Relaxed structures: Ge3Se2Te

In Ge3Se2Te, every Ge atom was replaced by Cd or Sn. Each began in the structure of Ge3Se2Te, and the atoms and the lattice relaxed within its symmetry.

Ge3Se2Te (P3m1), relaxed in r2SCAN+rVV10 (VASP):
{"group": "P3m1", "cell": {"a": 4.007, "c": 10.457}, "sites": [["Ge", "1a", 0, 0, 0], ["Ge", "1b", "1/3", "2/3", 0.3227], ["Ge", "1c", "2/3", "1/3", 0.6801], ["Se", "1b", "1/3", "2/3", 0.804], ["Se", "1c", "2/3", "1/3", 0.1248], ["Te", "1a", 0, 0, 0.4704]]}

Ge3Se2Te (P3m1), relaxed in optB88-vdW (SIESTA):
{"group": "P3m1", "cell": {"a": 4.12, "c": 10.775}, "sites": [["Ge", "1a", 0, 0, 0.0008], ["Ge", "1b", "1/3", "2/3", 0.3228], ["Ge", "1c", "2/3", "1/3", 0.6798], ["Se", "1b", "1/3", "2/3", 0.8039], ["Se", "1c", "2/3", "1/3", 0.1255], ["Te", "1a", 0, 0, 0.4693]]}

Cd3Se2Te (P-3m1), relaxed in rev-vdW-DF2 (VASP):
{"group": "P-3m1", "cell": {"a": 4.097, "c": 10.231}, "sites": [["Cd", "1b", 0, 0, 0.5], ["Cd", "2d", "1/3", "2/3", 0.8156], ["Se", "2d", "1/3", "2/3", 0.3405], ["Te", "1a", 0, 0, 0]]}

Cd3Se2Te (P-3m1), relaxed in r2SCAN+rVV10 (VASP):
{"group": "P-3m1", "cell": {"a": 4.091, "c": 10.107}, "sites": [["Cd", "1b", 0, 0, 0.5], ["Cd", "2d", "1/3", "2/3", 0.8175], ["Se", "2d", "1/3", "2/3", 0.3407], ["Te", "1a", 0, 0, 0]]}

Sn3Se2Te (P-3m1), relaxed in rev-vdW-DF2 (VASP):
{"group": "P-3m1", "cell": {"a": 4.344, "c": 10.615}, "sites": [["Se", "2d", "1/3", "2/3", 0.3402], ["Sn", "1b", 0, 0, 0.5], ["Sn", "2d", "1/3", "2/3", 0.8185], ["Te", "1a", 0, 0, 0]]}

Sn3Se2Te (P-3m1), relaxed in optB88-vdW (SIESTA):
{"group": "P-3m1", "cell": {"a": 4.415, "c": 10.797}, "sites": [["Se", "2d", "1/3", "2/3", 0.3397], ["Sn", "1b", 0, 0, 0.5], ["Sn", "2d", "1/3", "2/3", 0.8197], ["Te", "1a", 0, 0, 0]]}

Sn3Se2Te (P-3m1), held on the lattice of Ge3Se2Te, relaxed in rev-vdW-DF2 (VASP):
{"group": "P-3m1", "cell": {"a": 4.05, "c": 10.352}, "sites": [["Se", "2d", "1/3", "2/3", 0.3408], ["Sn", "1b", 0, 0, 0.5], ["Sn", "2d", "1/3", "2/3", 0.8184], ["Te", "1a", 0, 0, 0]]}

Sn3Se2Te (P-3m1), held on the lattice of Ge3Se2Te, relaxed in r2SCAN+rVV10 (VASP):
{"group": "P-3m1", "cell": {"a": 4.009, "c": 10.452}, "sites": [["Se", "2d", "1/3", "2/3", 0.3408], ["Sn", "1b", 0, 0, 0.5], ["Sn", "2d", "1/3", "2/3", 0.8191], ["Te", "1a", 0, 0, 0]]}
